Relaxed structures: GaInO3

In GaInO3, every Ga atom was replaced by Sc or Bi. Each began in the structure of GaInO3, and the atoms and the lattice relaxed within its symmetry.

BiInO3 (C2/m), relaxed in PBEsol (Quantum ESPRESSO):
{"group": "C2/m", "cell": {"a": 13.388, "b": 3.388, "c": 7.071, "beta": 112.62}, "sites": [["Bi", "4i", 0.1297, 0.5, 0.2912], ["In", "4i", 0.15, 0, 0.8145], ["O", "4i", 0.0494, 0.5, 0.8024], ["O", "4i", 0.1551, 0, 0.5111], ["O", "4i", 0.2264, 0, 0.1447]]}

ScInO3 (C2/m), held on the lattice of GaInO3, relaxed in PBEsol (Quantum ESPRESSO):
{"group": "C2/m", "cell": {"a": 11.234, "b": 3.146, "c": 6.745, "beta": 104.35}, "sites": [["In", "4i", 0.1356, 0, 0.8345], ["O", "4i", 0.0193, 0.5, 0.8072], ["O", "4i", 0.1527, 0, 0.5265], ["O", "4i", 0.2108, 0, 0.1559], ["Sc", "4i", 0.1504, 0.5, 0.3394]]}
